Relaxed structures: Ru

Biaxial strain was applied to pure Ru in the (10-10) plane. Positive strain is tensile. The atoms and the rest of the lattice relaxed, so that the only stress is the imposed one.

Ru (P63/mmc), -0.8% biaxial strain in the (10-10) plane, relaxed in PBE (VASP):
{"group": "Cmcm", "cell": {"a": 2.7, "b": 4.739, "c": 4.256}, "sites": [["Ru", "4c", 0, 0.3342, 0.75]]}

Ru (P63/mmc), -1.6% biaxial strain in the (10-10) plane, relaxed in PBE (VASP):
{"group": "Cmcm", "cell": {"a": 2.678, "b": 4.765, "c": 4.222}, "sites": [["Ru", "4c", 0, 0.335, 0.75]]}

Ru (P63/mmc), -2.4% biaxial strain in the (10-10) plane, relaxed in PBE (VASP):
{"group": "Cmcm", "cell": {"a": 2.656, "b": 4.791, "c": 4.187}, "sites": [["Ru", "4c", 0, 0.3356, 0.75]]}

Ru (P63/mmc), -2.4% biaxial strain in the (10-10) plane, other dimensions held, relaxed in PBE (VASP):
{"group": "Cmcm", "cell": {"a": 2.656, "b": 4.714, "c": 4.187}, "sites": [["Ru", "4c", 0, 0.335, 0.75]]}
